KCaPbNbO6 (F-43m)

KCaPbNbO6 was built from KCaZrNbO6 (F-43m) by replacing Zr by Pb.

Quantum ESPRESSO relaxed the cell in PBEsol, with PseudoDojo 0.4.1 norm-conserving PBEsol pseudopotentials, cutoffs of 80 Ry for the orbitals and 320 Ry for the density, and Gaussian smearing of 0.02 eV. That geometry also served for the hybrid PBE0@PBE (GPAW). A copy was also relaxed with the machine-learned potential MACE-MPA-0.

Computing times, on virtual CPUs of a shared server
Method | k-points | One run
PBEsol (Quantum ESPRESSO) | 6×6×6 | 3.4 min on 2 CPUs
r2SCAN (VASP) | 6×6×6 | not given
PBE0@PBE (GPAW) | 3×3×3 | not given
MACE-MPA-0 | n/a | under 1 s on 1 CPU
One run is the wall time to compute the 10-atom cell from scratch, at fixed geometry with those k-points, plus any analysis of its bands, orbitals and charges, which differs between methods.

A machine-learned potential finds that this structure, once disturbed, distorts and gains at least 78 meV per atom. The PBE0@PBE k-mesh misses a band edge, which was reached by a step of 0.72 eV along the PBEsol bands. Spin-orbit coupling is left out of the properties listed below, though the crystal holds Pb.

Property | PBEsol | PBE0@PBE | MACE-MPA-0
Band gap (eV) | 1.75 | 4.25 | n/a
Formation energy (eV/atom) | −2.075 | n/a | −2.130
Volume per atom (Å³) | 13.70 | n/a | 14.34
Harmonic-mean electron mass (m_e) | 0.295 | n/a | n/a

In PBEsol the gap is nearly direct.

At 0 K, MACE-MPA-0 finds it unstable, with imaginary vibration at the zone centre (down to 203i cm⁻¹).

The crystal is cubic (F-43m). Its primitive cell in POSCAR format:
KCaPbNbO6
1.0
0 4.0914 4.0914
4.0914 0 4.0914
4.0914 4.0914 0
O K Ca Pb Nb
6 1 1 1 1
Direct
0.7603 0.2397 0.2397
0.2397 0.7603 0.7603
0.2397 0.7603 0.2397
0.7603 0.2397 0.7603
0.2397 0.2397 0.7603
0.7603 0.7603 0.2397
0.25 0.25 0.25
0.75 0.75 0.75
0.5 0.5 0.5
0 0 0

Nb has 6 O at 1.96 Å; Pb has 6 O at 2.13 Å.